Relaxed structures: Ca3SeC3

A uniaxial stress strained Ca3SeC3 along [010]. Positive strain is tensile. Indices refer to the conventional cell of the ordered crystal (Cmmm). The atoms and the rest of the lattice relaxed, so that the only stress is the imposed one.

Ca3SeC3 (Cmmm), relaxed in PBEsol (VASP):
{"group": "Cmmm", "cell": {"a": 5.494, "b": 10.806, "c": 4.857}, "sites": [["C", "2d", 0, 0, 0.5], ["C", "4j", 0, 0.1231, 0.5], ["Ca", "2a", 0, 0, 0], ["Ca", "4j", 0, 0.3433, 0.5], ["Se", "2b", 0, 0.5, 0]]}

Ca3SeC3 (Cmmm), relaxed in PBEsol+D4 (our DFT code):
{"group": "Cmmm", "cell": {"a": 5.463, "b": 10.757, "c": 4.828}, "sites": [["C", "2d", 0, 0, 0.5], ["C", "4j", 0, 0.1235, 0.5], ["Ca", "2a", 0, 0, 0], ["Ca", "4j", 0, 0.3436, 0.5], ["Se", "2b", 0, 0.5, 0]]}

Ca3SeC3 (Cmmm), relaxed in MS1 (VASP):
{"group": "Cmmm", "cell": {"a": 5.598, "b": 10.922, "c": 4.94}, "sites": [["C", "2d", 0, 0, 0.5], ["C", "4j", 0, 0.1214, 0.5], ["Ca", "2a", 0, 0, 0], ["Ca", "4j", 0, 0.3425, 0.5], ["Se", "2b", 0, 0.5, 0]]}

Ca3SeC3 (Cmmm), relaxed in vdW-DF-C09 (SIESTA):
{"group": "Cmmm", "cell": {"a": 5.477, "b": 10.856, "c": 4.843}, "sites": [["C", "2d", 0, 0, 0.5], ["C", "4j", 0, 0.1251, 0.5], ["Ca", "2a", 0, 0, 0], ["Ca", "4j", 0, 0.3441, 0.5], ["Se", "2b", 0, 0.5, 0]]}

Ca3SeC3 (Cmmm), +0.5% uniaxial strain along [010], relaxed in HSE06 (our DFT code):
{"group": "Cmmm", "cell": {"a": 5.549, "b": 10.9, "c": 4.896}, "sites": [["C", "2d", 0, 0, 0.5], ["C", "4j", 0, 0.1213, 0.5], ["Ca", "2a", 0, 0, 0], ["Ca", "4j", 0, 0.3421, 0.5], ["Se", "2b", 0, 0.5, 0]]}

Ca3SeC3 (Cmmm), +0.5% uniaxial strain along [010], relaxed in PBEsol (VASP):
{"group": "Cmmm", "cell": {"a": 5.493, "b": 10.86, "c": 4.852}, "sites": [["C", "2d", 0, 0, 0.5], ["C", "4j", 0, 0.1226, 0.5], ["Ca", "2a", 0, 0, 0], ["Ca", "4j", 0, 0.3429, 0.5], ["Se", "2b", 0, 0.5, 0]]}

Ca3SeC3 (Cmmm), +0.5% uniaxial strain along [010], relaxed in r2SCAN (our DFT code):
{"group": "Cmmm", "cell": {"a": 5.547, "b": 10.892, "c": 4.893}, "sites": [["C", "2d", 0, 0, 0.5], ["C", "4j", 0, 0.1217, 0.5], ["Ca", "2a", 0, 0, 0], ["Ca", "4j", 0, 0.3426, 0.5], ["Se", "2b", 0, 0.5, 0]]}

Ca3SeC3 (Cmmm), +0.5% uniaxial strain along [010], relaxed in PBEsol+D4 (our DFT code):
{"group": "Cmmm", "cell": {"a": 5.462, "b": 10.811, "c": 4.823}, "sites": [["C", "2d", 0, 0, 0.5], ["C", "4j", 0, 0.123, 0.5], ["Ca", "2a", 0, 0, 0], ["Ca", "4j", 0, 0.3432, 0.5], ["Se", "2b", 0, 0.5, 0]]}

Ca3SeC3 (Cmmm), +0.5% uniaxial strain along [010], relaxed in MS1 (VASP):
{"group": "Cmmm", "cell": {"a": 5.597, "b": 10.977, "c": 4.935}, "sites": [["C", "2d", 0, 0, 0.5], ["C", "4j", 0, 0.121, 0.5], ["Ca", "2a", 0, 0, 0], ["Ca", "4j", 0, 0.3421, 0.5], ["Se", "2b", 0, 0.5, 0]]}

Ca3SeC3 (Cmmm), +0.5% uniaxial strain along [010], relaxed in vdW-DF-C09 (SIESTA):
{"group": "Cmmm", "cell": {"a": 5.476, "b": 10.91, "c": 4.838}, "sites": [["C", "2d", 0, 0, 0.5], ["C", "4j", 0, 0.1246, 0.5], ["Ca", "2a", 0, 0, 0], ["Ca", "4j", 0, 0.3437, 0.5], ["Se", "2b", 0, 0.5, 0]]}

Ca3SeC3 (Cmmm), +1% uniaxial strain along [010], relaxed in HSE06 (our DFT code):
{"group": "Cmmm", "cell": {"a": 5.547, "b": 10.954, "c": 4.891}, "sites": [["C", "2d", 0, 0, 0.5], ["C", "4j", 0, 0.1208, 0.5], ["Ca", "2a", 0, 0, 0], ["Ca", "4j", 0, 0.3418, 0.5], ["Se", "2b", 0, 0.5, 0]]}

Ca3SeC3 (Cmmm), +1% uniaxial strain along [010], relaxed in PBEsol (VASP):
{"group": "Cmmm", "cell": {"a": 5.492, "b": 10.914, "c": 4.847}, "sites": [["C", "2d", 0, 0, 0.5], ["C", "4j", 0, 0.1221, 0.5], ["Ca", "2a", 0, 0, 0], ["Ca", "4j", 0, 0.3426, 0.5], ["Se", "2b", 0, 0.5, 0]]}

Ca3SeC3 (Cmmm), +1% uniaxial strain along [010], relaxed in r2SCAN (our DFT code):
{"group": "Cmmm", "cell": {"a": 5.546, "b": 10.947, "c": 4.888}, "sites": [["C", "2d", 0, 0, 0.5], ["C", "4j", 0, 0.1212, 0.5], ["Ca", "2a", 0, 0, 0], ["Ca", "4j", 0, 0.3423, 0.5], ["Se", "2b", 0, 0.5, 0]]}

Ca3SeC3 (Cmmm), +1% uniaxial strain along [010], relaxed in PBEsol+D4 (our DFT code):
{"group": "Cmmm", "cell": {"a": 5.461, "b": 10.865, "c": 4.818}, "sites": [["C", "2d", 0, 0, 0.5], ["C", "4j", 0, 0.1225, 0.5], ["Ca", "2a", 0, 0, 0], ["Ca", "4j", 0, 0.3428, 0.5], ["Se", "2b", 0, 0.5, 0]]}

Ca3SeC3 (Cmmm), +1% uniaxial strain along [010], relaxed in MS1 (VASP):
{"group": "Cmmm", "cell": {"a": 5.595, "b": 11.032, "c": 4.93}, "sites": [["C", "2d", 0, 0, 0.5], ["C", "4j", 0, 0.1205, 0.5], ["Ca", "2a", 0, 0, 0], ["Ca", "4j", 0, 0.3418, 0.5], ["Se", "2b", 0, 0.5, 0]]}

Ca3SeC3 (Cmmm), +1% uniaxial strain along [010], relaxed in vdW-DF-C09 (SIESTA):
{"group": "Cmmm", "cell": {"a": 5.475, "b": 10.964, "c": 4.832}, "sites": [["C", "2d", 0, 0, 0.5], ["C", "4j", 0, 0.1241, 0.5], ["Ca", "2a", 0, 0, 0], ["Ca", "4j", 0, 0.3433, 0.5], ["Se", "2b", 0, 0.5, 0]]}

Ca3SeC3 (Cmmm), +1.5% uniaxial strain along [010], relaxed in HSE06 (our DFT code):
{"group": "Cmmm", "cell": {"a": 5.546, "b": 11.009, "c": 4.887}, "sites": [["C", "2d", 0, 0, 0.5], ["C", "4j", 0, 0.1204, 0.5], ["Ca", "2a", 0, 0, 0], ["Ca", "4j", 0, 0.3415, 0.5], ["Se", "2b", 0, 0.5, 0]]}

Ca3SeC3 (Cmmm), +1.5% uniaxial strain along [010], relaxed in PBEsol (VASP):
{"group": "Cmmm", "cell": {"a": 5.491, "b": 10.968, "c": 4.842}, "sites": [["C", "2d", 0, 0, 0.5], ["C", "4j", 0, 0.1216, 0.5], ["Ca", "2a", 0, 0, 0], ["Ca", "4j", 0, 0.3422, 0.5], ["Se", "2b", 0, 0.5, 0]]}

Ca3SeC3 (Cmmm), +1.5% uniaxial strain along [010], relaxed in r2SCAN (our DFT code):
{"group": "Cmmm", "cell": {"a": 5.545, "b": 11.001, "c": 4.883}, "sites": [["C", "2d", 0, 0, 0.5], ["C", "4j", 0, 0.1208, 0.5], ["Ca", "2a", 0, 0, 0], ["Ca", "4j", 0, 0.3419, 0.5], ["Se", "2b", 0, 0.5, 0]]}

Ca3SeC3 (Cmmm), +1.5% uniaxial strain along [010], relaxed in PBEsol+D4 (our DFT code):
{"group": "Cmmm", "cell": {"a": 5.46, "b": 10.919, "c": 4.813}, "sites": [["C", "2d", 0, 0, 0.5], ["C", "4j", 0, 0.122, 0.5], ["Ca", "2a", 0, 0, 0], ["Ca", "4j", 0, 0.3425, 0.5], ["Se", "2b", 0, 0.5, 0]]}

Ca3SeC3 (Cmmm), +1.5% uniaxial strain along [010], relaxed in MS1 (VASP):
{"group": "Cmmm", "cell": {"a": 5.594, "b": 11.086, "c": 4.926}, "sites": [["C", "2d", 0, 0, 0.5], ["C", "4j", 0, 0.12, 0.5], ["Ca", "2a", 0, 0, 0], ["Ca", "4j", 0, 0.3415, 0.5], ["Se", "2b", 0, 0.5, 0]]}

Ca3SeC3 (Cmmm), +1.5% uniaxial strain along [010], relaxed in vdW-DF-C09 (SIESTA):
{"group": "Cmmm", "cell": {"a": 5.474, "b": 11.019, "c": 4.827}, "sites": [["C", "2d", 0, 0, 0.5], ["C", "4j", 0, 0.1236, 0.5], ["Ca", "2a", 0, 0, 0], ["Ca", "4j", 0, 0.343, 0.5], ["Se", "2b", 0, 0.5, 0]]}

Ca3SeC3 (Cmmm), +1.5% uniaxial strain along [010], other dimensions held, relaxed in HSE06 (our DFT code):
{"group": "Cmmm", "cell": {"a": 5.55, "b": 11.009, "c": 4.9}, "sites": [["C", "2d", 0, 0, 0.5], ["C", "4j", 0, 0.1204, 0.5], ["Ca", "2a", 0, 0, 0], ["Ca", "4j", 0, 0.3415, 0.5], ["Se", "2b", 0, 0.5, 0]]}

Ca3SeC3 (Cmmm), +1.5% uniaxial strain along [010], other dimensions held, relaxed in PBEsol (VASP):
{"group": "Cmmm", "cell": {"a": 5.494, "b": 10.968, "c": 4.857}, "sites": [["C", "2d", 0, 0, 0.5], ["C", "4j", 0, 0.1216, 0.5], ["Ca", "2a", 0, 0, 0], ["Ca", "4j", 0, 0.3422, 0.5], ["Se", "2b", 0, 0.5, 0]]}

Ca3SeC3 (Cmmm), +1.5% uniaxial strain along [010], other dimensions held, relaxed in r2SCAN (our DFT code):
{"group": "Cmmm", "cell": {"a": 5.549, "b": 11.001, "c": 4.898}, "sites": [["C", "2d", 0, 0, 0.5], ["C", "4j", 0, 0.1208, 0.5], ["Ca", "2a", 0, 0, 0], ["Ca", "4j", 0, 0.342, 0.5], ["Se", "2b", 0, 0.5, 0]]}

Ca3SeC3 (Cmmm), +1.5% uniaxial strain along [010], other dimensions held, relaxed in PBEsol+D4 (our DFT code):
{"group": "Cmmm", "cell": {"a": 5.464, "b": 10.919, "c": 4.828}, "sites": [["C", "2d", 0, 0, 0.5], ["C", "4j", 0, 0.122, 0.5], ["Ca", "2a", 0, 0, 0], ["Ca", "4j", 0, 0.3425, 0.5], ["Se", "2b", 0, 0.5, 0]]}

Ca3SeC3 (Cmmm), +1.5% uniaxial strain along [010], other dimensions held, relaxed in MS1 (VASP):
{"group": "Cmmm", "cell": {"a": 5.598, "b": 11.086, "c": 4.94}, "sites": [["C", "2d", 0, 0, 0.5], ["C", "4j", 0, 0.12, 0.5], ["Ca", "2a", 0, 0, 0], ["Ca", "4j", 0, 0.3415, 0.5], ["Se", "2b", 0, 0.5, 0]]}

Ca3SeC3 (Cmmm), +1.5% uniaxial strain along [010], other dimensions held, relaxed in vdW-DF-C09 (SIESTA):
{"group": "Cmmm", "cell": {"a": 5.477, "b": 11.019, "c": 4.844}, "sites": [["C", "2d", 0, 0, 0.5], ["C", "4j", 0, 0.1236, 0.5], ["Ca", "2a", 0, 0, 0], ["Ca", "4j", 0, 0.343, 0.5], ["Se", "2b", 0, 0.5, 0]]}
